Relaxed structures: Pt4GeSi3

The amount of As in Pt4GeSi3 was varied, by putting it in place of one Si atom (site 1 of 3) in cells of 32 and 16 atoms. In each cell the atoms and the lattice relaxed.

As substituting for Si (site 1 of 3) in Pt4GeSi3 (Pm), 8.33% As, relaxed in PBE (VASP):
32
Lattice="-5.7086 0 -6.0504 5.7368 0 -6.0774 5.7227 -7.3446 -0.0135" pbc="T T T"
Pt 2.921 -5.508 -10.167
Pt 2.862 -1.871 -10.229
Si 1.065 -3.669 -9.602
Si 1.068 -0.007 -9.612
Si 4.729 -5.508 -8.594
Si -1.033 -1.864 -8.618
Si 4.69 -1.808 -8.632
Pt 2.873 -0.106 -7.979
Pt 2.813 -7.326 -7.918
Pt 2.813 -3.69 -7.918
Pt 5.695 -3.61 -7.357
Pt 0.014 -3.686 -7.307
Pt -0.028 -0.063 -7.344
Si 1.839 -5.508 -6.572
As 7.552 -5.508 -6.605
Si 1.832 -1.847 -6.587
Ge -1.782 -3.671 -5.53
Ge 3.906 -3.664 -5.539
Ge -1.817 -0.008 -5.525
Ge 3.941 -0.001 -5.544
Pt 0.094 -5.508 -4.875
Pt 0.077 -1.836 -4.878
Pt 5.8 -1.836 -4.892
Pt 5.764 -5.508 -4.798
Pt 2.848 -1.801 -4.165
Pt 2.85 -5.508 -4.126
Si 1.054 -3.665 -3.549
Si 1.051 -0.003 -3.539
Si 4.675 -5.508 -2.536
Pt 2.859 -3.566 -1.915
Pt 5.723 -7.331 -1.256
Si 1.818 -1.826 -0.524

As substituting for Si (site 1 of 3) in Pt4GeSi3 (Pm), 16.7% As, relaxed in PBE (VASP):
16
Lattice="-5.7383 3.6866 0.0124 5.7383 3.6866 -0.0124 0.0129 3.6866 -6.0947" pbc="T T T"
Ge -1.794 7.392 -5.556
Ge 3.945 7.354 -5.568
Pt 0.094 5.53 -4.892
Pt 0.028 9.216 -4.787
Pt -2.821 5.53 -4.163
Pt 2.842 5.53 -4.154
Si 1.066 3.691 -3.558
Si 1.066 7.368 -3.558
Si 4.65 5.53 -2.567
Si -1.027 5.53 -2.535
Pt 2.855 3.592 -1.914
Pt -2.883 3.781 -1.901
Pt -0.032 3.622 -1.289
Pt -0.032 7.438 -1.289
Si 1.81 1.843 -0.525
As 1.812 5.53 -0.526
